Relaxed structures: NbW3Se6Te2

In NbW3Se6Te2, one Te atom in 8 (site 1 of 2) was replaced by S or Sb. All runs used one cell of 48 atoms, in which the atoms and the lattice relaxed.

NbW3Se6Te2 (P3m1), relaxed in r2SCAN+rVV10:
{"group": "P3m1", "cell": {"a": 3.399, "c": 26.561}, "sites": [["Nb", "1a", 0, 0, 0.1275], ["Se", "1a", 0, 0, 0.3104], ["Se", "1a", 0, 0, 0.4332], ["Se", "1a", 0, 0, 0.8092], ["Se", "1b", "1/3", "2/3", 0.0641], ["Se", "1b", "1/3", "2/3", 0.1909], ["Se", "1b", "1/3", "2/3", 0.6914], ["Te", "1a", 0, 0, 0.9402], ["Te", "1b", "1/3", "2/3", 0.5604], ["W", "1a", 0, 0, 0.6308], ["W", "1b", "1/3", "2/3", 0.3719], ["W", "1b", "1/3", "2/3", 0.8697]]}

NbW3Se6Te2 (P3m1), relaxed in rVV10:
{"group": "P3m1", "cell": {"a": 3.451, "c": 26.691}, "sites": [["Nb", "1a", 0, 0, 0.8722], ["Se", "1a", 0, 0, 0.1915], ["Se", "1a", 0, 0, 0.5659], ["Se", "1a", 0, 0, 0.6904], ["Se", "1c", "2/3", "1/3", 0.3081], ["Se", "1c", "2/3", "1/3", 0.8081], ["Se", "1c", "2/3", "1/3", 0.9364], ["Te", "1a", 0, 0, 0.0587], ["Te", "1c", "2/3", "1/3", 0.4409], ["W", "1a", 0, 0, 0.3696], ["W", "1c", "2/3", "1/3", 0.1302], ["W", "1c", "2/3", "1/3", 0.6281]]}

S substituting for Te (site 1 of 2) in NbW3Se6Te2 (P3m1), 1 in 8, relaxed in r2SCAN+rVV10:
{"group": "P3m1", "cell": {"a": 6.774, "c": 26.545}, "sites": [["Nb", "1c", "2/3", "1/3", 0.8726], ["Nb", "3d", 0.1667, 0.3335, 0.8726], ["S", "1a", 0, 0, 0.4267], ["Se", "1a", 0, 0, 0.3069], ["Se", "1a", 0, 0, 0.8091], ["Se", "1a", 0, 0, 0.9362], ["Se", "1c", "2/3", "1/3", 0.1911], ["Se", "1c", "2/3", "1/3", 0.5663], ["Se", "1c", "2/3", "1/3", 0.6893], ["Se", "3d", 0.0017, 0.5008, 0.3105], ["Se", "3d", 0.1662, 0.3324, 0.5661], ["Se", "3d", 0.1668, 0.3335, 0.191], ["Se", "3d", 0.1668, 0.3336, 0.6894], ["Se", "3d", 0.5, 0, 0.9363], ["Se", "3d", 0.5, 0, 0.8091], ["Te", "1c", "2/3", "1/3", 0.0595], ["Te", "3d", 0.0004, 0.5002, 0.4411], ["Te", "3d", 0.1666, 0.3333, 0.0596], ["W", "1a", 0, 0, 0.1303], ["W", "1a", 0, 0, 0.6279], ["W", "1c", "2/3", "1/3", 0.3706], ["W", "3d", 0.0003, 0.5001, 0.6277], ["W", "3d", 0.1617, 0.3234, 0.3708], ["W", "3d", 0.5001, 0.0001, 0.1303]]}

S substituting for Te (site 1 of 2) in NbW3Se6Te2 (P3m1), 1 in 8, relaxed in rVV10:
{"group": "P3m1", "cell": {"a": 6.875, "c": 26.673}, "sites": [["Nb", "1c", "2/3", "1/3", 0.8721], ["Nb", "3d", 0.1667, 0.3334, 0.8721], ["S", "1a", 0, 0, 0.4278], ["Se", "1a", 0, 0, 0.3065], ["Se", "1a", 0, 0, 0.8078], ["Se", "1a", 0, 0, 0.9365], ["Se", "1c", "2/3", "1/3", 0.1923], ["Se", "1c", "2/3", "1/3", 0.5652], ["Se", "1c", "2/3", "1/3", 0.6899], ["Se", "3d", 0, 0.5, 0.9365], ["Se", "3d", 0.0018, 0.5009, 0.3102], ["Se", "3d", 0.1661, 0.3322, 0.565], ["Se", "3d", 0.1668, 0.3336, 0.1922], ["Se", "3d", 0.1668, 0.3337, 0.69], ["Se", "3d", 0.5, 0, 0.8078], ["Te", "1c", "2/3", "1/3", 0.0589], ["Te", "3d", 0.0004, 0.5002, 0.4426], ["Te", "3d", 0.1667, 0.3333, 0.0589], ["W", "1a", 0, 0, 0.1306], ["W", "1a", 0, 0, 0.6276], ["W", "1c", "2/3", "1/3", 0.3711], ["W", "3d", 0.0004, 0.5002, 0.6274], ["W", "3d", 0.1615, 0.3231, 0.3713], ["W", "3d", 0.5001, 0.0002, 0.1306]]}

Sb substituting for Te (site 1 of 2) in NbW3Se6Te2 (P3m1), 1 in 8, relaxed in r2SCAN+rVV10:
{"group": "P3m1", "cell": {"a": 6.794, "c": 26.598}, "sites": [["Nb", "1c", "2/3", "1/3", 0.8727], ["Nb", "3d", 0.1666, 0.3332, 0.8727], ["Sb", "1a", 0, 0, 0.444], ["Se", "1a", 0, 0, 0.3059], ["Se", "1a", 0, 0, 0.8094], ["Se", "1a", 0, 0, 0.9362], ["Se", "1c", "2/3", "1/3", 0.1906], ["Se", "1c", "2/3", "1/3", 0.5671], ["Se", "1c", "2/3", "1/3", 0.6898], ["Se", "3d", 0, 0.5, 0.9361], ["Se", "3d", 0, 0.5, 0.8094], ["Se", "3d", 0.0014, 0.5007, 0.3088], ["Se", "3d", 0.1666, 0.3331, 0.6898], ["Se", "3d", 0.1667, 0.3334, 0.1905], ["Se", "3d", 0.1668, 0.3337, 0.5671], ["Te", "1c", "2/3", "1/3", 0.0596], ["Te", "3d", 0.0006, 0.5003, 0.4383], ["Te", "3d", 0.1667, 0.3333, 0.0596], ["W", "1a", 0, 0, 0.13], ["W", "1a", 0, 0, 0.6283], ["W", "1c", "2/3", "1/3", 0.3684], ["W", "3d", 0, 0.5, 0.6285], ["W", "3d", 0.1607, 0.3214, 0.3684], ["W", "3d", 0.5, 0.0001, 0.13]]}

Sb substituting for Te (site 1 of 2) in NbW3Se6Te2 (P3m1), 1 in 8, relaxed in rVV10:
{"group": "P3m1", "cell": {"a": 6.895, "c": 26.73}, "sites": [["Nb", "1c", "2/3", "1/3", 0.8723], ["Nb", "3d", 0.1667, 0.3333, 0.8723], ["Sb", "1a", 0, 0, 0.4457], ["Se", "1a", 0, 0, 0.3055], ["Se", "1a", 0, 0, 0.8083], ["Se", "1a", 0, 0, 0.9365], ["Se", "1c", "2/3", "1/3", 0.1914], ["Se", "1c", "2/3", "1/3", 0.5662], ["Se", "1c", "2/3", "1/3", 0.6907], ["Se", "3d", 0, 0.5, 0.8083], ["Se", "3d", 0.0014, 0.5007, 0.3082], ["Se", "3d", 0.1666, 0.3332, 0.6907], ["Se", "3d", 0.1667, 0.3334, 0.1914], ["Se", "3d", 0.1668, 0.3337, 0.5663], ["Se", "3d", 0.5, 0, 0.9364], ["Te", "1c", "2/3", "1/3", 0.0586], ["Te", "3d", 0.0004, 0.5002, 0.4397], ["Te", "3d", 0.1667, 0.3333, 0.0586], ["W", "1a", 0, 0, 0.13], ["W", "1a", 0, 0, 0.6283], ["W", "1c", "2/3", "1/3", 0.3688], ["W", "3d", 0, 0.5, 0.6285], ["W", "3d", 0.1609, 0.3219, 0.3689], ["W", "3d", 0.5001, 0.0001, 0.13]]}
